Tetragonal W2RhCo from first principles

The starting structure is a calculated one from the Alexandria database (agm003176633).

Method
Structure relaxed by r2SCAN in our DFT code. Relaxed separately: the hybrid HSE06 (our DFT code), PBEsol (our DFT code) and the machine-learned potential SevenNet-l3i5.

Computing times, on virtual CPUs of a shared Intel Xeon server
Method | k-points | One run
r2SCAN (our DFT code) | 14×14×5 | 2 min on 1 CPU
r2SCAN (VASP) | 14×14×5 | not given
PBEsol (our DFT code) | 14×14×5 | 73 s on 1 CPU
r2SCAN+rVV10 (our DFT code) | 14×14×5 | 76 s on 1 CPU
HSE06 (our DFT code) | 13×13×5 | 1.9 min on 4 CPUs
SevenNet-l3i5 | n/a | 1.3 s on 1 CPU
One run is the wall time to compute the 4-atom cell from scratch, at fixed geometry with those k-points, plus any analysis of its bands, orbitals and charges, which differs between methods.

The properties listed below are for a state with no moment on Co. HSE06 tends to make a metal's bands too wide and its moments too large, so a GGA is often nearer to measurement. The density of states is a broadened average over interpolated bands, and can be 20% or more from the value at the Fermi level itself.

Structure
data_W2RhCo
_symmetry_space_group_name_H-M 'P4/mmm'
_symmetry_Int_Tables_number 123
_cell_length_a 2.696
_cell_length_b 2.696
_cell_length_c 7.567
_cell_angle_alpha 90
_cell_angle_beta 90
_cell_angle_gamma 90
loop_
_atom_site_label
_atom_site_fract_x
_atom_site_fract_y
_atom_site_fract_z
Co1 0.5 0.5 0
Rh1 0.5 0.5 0.5
W1 0 0 0.2378

Properties
Property | Method and value
Volume per atom (Å³) | r2SCAN gives 13.75, HSE06 gives 13.60, PBEsol gives 13.59, SevenNet-l3i5 gives 13.95
Bulk modulus (GPa) | SevenNet-l3i5 gives 329
Density of states within 0.4 eV of E_F (states/eV per atom) | r2SCAN gives 0.63, HSE06 gives 0.41, PBEsol gives 0.70

It has no band gap in r2SCAN, and the states at the Fermi level are mainly W d and Co d. It has none in HSE06 either.

Stability
At 0 K, PBEsol finds no imaginary vibration at the zone centre, though SevenNet-l3i5 finds it unstable, with imaginary vibration at the zone centre (down to 51i cm⁻¹).